Relaxed structures: KLaTa2O6

The amount of F in KLaTa2O6 was varied, by putting it in place of one O atom in cells of 20 and 10 atoms. In each cell the atoms and the lattice relaxed.

F substituting for O in KLaTa2O6 (Fm-3m), 8.33% F, relaxed in r2SCAN (VASP):
{"group": "C2/m", "cell": {"a": 8.066, "b": 8.173, "c": 8.059, "beta": 90.96}, "sites": [["F", "2d", 0, 0.5, 0.5], ["K", "4i", 0.2441, 0.5, 0.7462], ["La", "4i", 0.229, 0, 0.781], ["O", "2a", 0, 0, 0], ["O", "2b", 0, 0.5, 0], ["O", "2c", 0, 0, 0.5], ["O", "4e", 0.25, 0.25, 0], ["O", "4f", 0.25, 0.25, 0.5], ["O", "8j", 0.0002, 0.2495, 0.7482], ["Ta", "4g", 0, 0.2518, 0], ["Ta", "4h", 0, 0.2367, 0.5]]}

F substituting for O in KLaTa2O6 (Fm-3m), 8.33% F, relaxed in PBEsol (Quantum ESPRESSO):
{"group": "C2/m", "cell": {"a": 8.035, "b": 8.131, "c": 8.032, "beta": 91.25}, "sites": [["F", "2d", 0, 0.5, 0.5], ["K", "4i", 0.2443, 0.5, 0.7457], ["La", "4i", 0.2256, 0, 0.7839], ["O", "2a", 0, 0, 0], ["O", "2b", 0, 0.5, 0], ["O", "2c", 0, 0, 0.5], ["O", "4e", 0.25, 0.25, 0], ["O", "4f", 0.25, 0.25, 0.5], ["O", "8j", 0.0011, 0.249, 0.7482], ["Ta", "4g", 0, 0.2521, 0], ["Ta", "4h", 0, 0.2375, 0.5]]}

F substituting for O in KLaTa2O6 (Fm-3m), 16.7% F, relaxed in r2SCAN (VASP):
10
Lattice="0.0787 4.032 4.1266 4.032 0.0787 4.1266 4.1107 4.1107 0" pbc="T T T"
K 0 0 0
O 2.055 2.055 0
Ta 2.055 2.055 1.941
O 2.016 0.039 2.063
O 0.039 2.016 2.063
O 4.071 2.095 2.063
O 2.095 4.071 2.063
F 2.055 2.055 4.127
La 4.111 4.111 4.127
Ta 6.166 6.166 6.312

F substituting for O in KLaTa2O6 (Fm-3m), 16.7% F, relaxed in PBEsol (Quantum ESPRESSO):
10
Lattice="0.08 4.0168 4.0962 4.0168 0.08 4.0962 4.0968 4.0968 0" pbc="T T T"
K 0 0 0
O 2.048 2.048 0
Ta 2.048 2.048 1.936
O 2.008 0.04 2.048
O 0.04 2.008 2.048
O 4.057 2.088 2.048
O 2.088 4.057 2.048
F 2.048 2.048 4.096
La 4.097 4.097 4.096
Ta 6.145 6.145 6.256
